Crystal record: Th2NBiO (I-4m2)

The starting structure is a calculated one from the Alexandria database (agm005017722).

Structure relaxed by PBEsol in the program VASP. Also run on that structure: the hybrid HSE06 (VASP) and r2SCAN (VASP). Relaxed separately: the machine-learned potential MACE-MPA-0.

Computing times, on virtual CPUs of a shared Intel Xeon server
Method | k-points | One run
PBEsol (VASP) | 6×6×6 | 57 s on 1 CPU
r2SCAN (VASP) | 6×6×6 | 2.3 min on 1 CPU
mBEEF (VASP) | 6×6×6 | 2.5 min on 1 CPU
HSE06 (VASP) | 4×4×4 | 2 min on 16 CPUs
MACE-MPA-0 | n/a | under 1 s on 1 CPU
One run is the wall time to compute the 5-atom cell from scratch, at fixed geometry with those k-points, plus any analysis of its bands, orbitals and charges, which differs between methods.

Spin-orbit coupling is left out of the properties listed below, though the crystal holds Bi and Th.

Property | Method and value
Band gap (eV) | PBEsol gives 0.31, HSE06 gives 0.87, r2SCAN gives 0.70
Formation energy (eV/atom) | PBEsol gives −2.213, MACE-MPA-0 gives −2.205
Volume per atom (Å³) | PBEsol gives 21.08, MACE-MPA-0 gives 21.54
Bulk modulus (GPa) | PBEsol gives 101, MACE-MPA-0 gives 91
Harmonic-mean electron mass (m_e) | PBEsol gives 0.286, r2SCAN gives 0.504
Harmonic-mean hole mass (m_e) | PBEsol gives 0.25, r2SCAN gives 0.28
Shear modulus (GPa) | PBEsol gives 48, MACE-MPA-0 gives 45
Debye temperature from elasticity (K) | PBEsol gives 250, MACE-MPA-0 gives 243

In PBEsol the gap is nearly direct; the valence edge is mainly Bi p and Th f; the conduction edge is mainly Th d and Th f.

At 0 K, PBEsol finds no imaginary vibration at the zone centre.

The crystal is tetragonal (I-4m2). Its primitive cell in JSON:
{"lattice_angstrom": [[-4.0517, 0.0, 0.0], [0.0, 4.0517, 0.0], [2.0259, -2.0259, -6.4218]], "species": ["N", "O", "Bi", "Th", "Th"], "fractional": [[0.75, 0.25, 0.5], [0.25, 0.75, 0.5], [0.0, 0.0, 0.0], [0.6563, 0.6563, 0.3126], [0.3437, 0.3437, 0.6874]]}